Tetragonal RuCoSi2 from first principles

The starting structure is that of RuSi (Pm-3m), with 1/2 of the Ru replaced by Co in one ordered arrangement.

How was it computed?
PBEsol: plane-wave DFT (VASP), gave the structure
SevenNet-0: machine-learned potential, relaxed for itself

Computing times, on virtual CPUs of a shared server
Method | k-points | One run
PBEsol (VASP) | 13×13×7 | 42 s on 1 CPU
SevenNet-0 | n/a | under 1 s on 1 CPU
One run is the wall time to compute the 4-atom cell from scratch, at fixed geometry with those k-points, plus any analysis of its bands, orbitals and charges, which differs between methods.

The density of states is a broadened average over interpolated bands, and can be 20% or more from the value at the Fermi level itself. The properties listed below are for a state with no moment on Co. The Fermi velocity is from interpolated bands, which at times puts it 10 to 20% too low.

Where are the atoms?
data_RuCoSi2
_symmetry_space_group_name_H-M 'P4/mmm'
_symmetry_Int_Tables_number 123
_cell_length_a 2.875
_cell_length_b 2.875
_cell_length_c 5.525
_cell_angle_alpha 90
_cell_angle_beta 90
_cell_angle_gamma 90
loop_
_atom_site_label
_atom_site_fract_x
_atom_site_fract_y
_atom_site_fract_z
Si1 0.5 0.5 0.2663
Co1 0 0 0.5
Ru1 0 0 0

What does the calculation predict?
Formation energy (eV/atom): PBEsol gives −0.603, SevenNet-0 gives −0.489
Volume per atom (Å³): PBEsol gives 11.42, SevenNet-0 gives 11.83
Bulk modulus (GPa): SevenNet-0 gives 206
Density of states at E_F (states/eV per atom): PBEsol gives 0.46
Highest phonon at Γ (cm⁻¹): PBEsol gives 468, SevenNet-0 gives 369
Mean Fermi velocity (10⁵ m/s): PBEsol gives 3.9

It has no band gap in PBEsol.

What has been measured?
A sample of this composition has been made, with a cell that fits P213 (Borisov et al., 2022).

What is known of its stability?
At 0 K, PBEsol finds no imaginary vibration at the zone centre.